Relaxed structures: Cu2HfTe3

In Cu2HfTe3, a fraction x of the Hf atoms was replaced by Zr. Every composition used one cell of 12 atoms with 2 of these sites, and the atoms and the lattice relaxed.

Cu2HfTe3 (C2/m), relaxed in PBEsol (GPAW):
{"group": "C2/m", "cell": {"a": 20.059, "b": 4.009, "c": 7.173, "beta": 98.18}, "sites": [["Cu", "4i", 0.0487, 0, 0.1485], ["Cu", "4i", 0.2135, 0.5, 0.4247], ["Hf", "4i", 0.1456, 0.5, 0.0518], ["Te", "4i", 0.0805, 0, 0.8131], ["Te", "4i", 0.083, 0.5, 0.3683], ["Te", "4i", 0.2495, 0, 0.2148]]}

Cu2ZrTe3 (C2/m), relaxed in PBEsol (GPAW):
{"group": "C2/m", "cell": {"a": 20.16, "b": 4.004, "c": 7.205, "beta": 98.31}, "sites": [["Cu", "4i", 0.0489, 0, 0.148], ["Cu", "4i", 0.2137, 0.5, 0.4242], ["Te", "4i", 0.079, 0, 0.8121], ["Te", "4i", 0.0836, 0.5, 0.3674], ["Te", "4i", 0.2499, 0, 0.2176], ["Zr", "4i", 0.1457, 0.5, 0.0505]]}
